Computed properties of ScTiCu2 (Pmma)

ScTiCu2 was derived from ScTiPt2 (Pmma) by replacing Pt by Cu.

How was it computed?
PBEsol: plane-wave DFT (our DFT code), gave the structure
HSE06: hybrid DFT (our DFT code), relaxed for itself
r2SCAN: meta-GGA DFT (VASP), at the PBEsol geometry

Computing times, on virtual CPUs of a shared Intel Xeon server
Method | k-points | One run
PBEsol (our DFT code) | 5×12×5 | 2.1 min on 1 CPU
r2SCAN (VASP) | 5×12×5 | not given
HSE06 (our DFT code) | 4×10×4 | 2.1 min on 6 CPUs
One run is the wall time to compute the 8-atom cell from scratch, at fixed geometry with those k-points, plus any analysis of its bands, orbitals and charges, which differs between methods.

HSE06 tends to make a metal's bands too wide and its moments too large, so a GGA is often nearer to measurement. The density of states is a broadened average over interpolated bands, and can be 20% or more from the value at the Fermi level itself. The spins were started parallel, and another order may lie lower.

Where are the atoms?
The crystal is orthorhombic (Pmma). Its primitive cell in JSON:
{"lattice_angstrom": [[6.3343, 0.0, 0.0], [0.0, 3.0424, 0.0], [0.0, 0.0, 6.3237]], "species": ["Sc", "Sc", "Ti", "Ti", "Cu", "Cu", "Cu", "Cu"], "fractional": [[0.25, 0.0, 0.0006], [0.75, 0.0, 0.9994], [0.25, 0.0, 0.4716], [0.75, 0.0, 0.5284], [0.0334, 0.5, 0.7162], [0.9666, 0.5, 0.2838], [0.4666, 0.5, 0.7162], [0.5334, 0.5, 0.2838]]}

What does the calculation predict?
Formation energy (eV/atom): PBEsol gives −0.153
Spin moment per atom (μB): PBEsol gives 0.08, HSE06 gives 0.24, r2SCAN gives 0.11
Volume per atom (Å³): PBEsol gives 15.23
Density of states at E_F (states/eV per atom): PBEsol gives 0.99, HSE06 gives 0.50, r2SCAN gives 0.73

It has no band gap in PBEsol, and the states at the Fermi level are mainly Ti d and Sc d. It has none in HSE06 either.

What is known of its stability?
The machine-learned potential SevenNet-l3i5 relaxes the crystal into a higher symmetry, or very nearly so.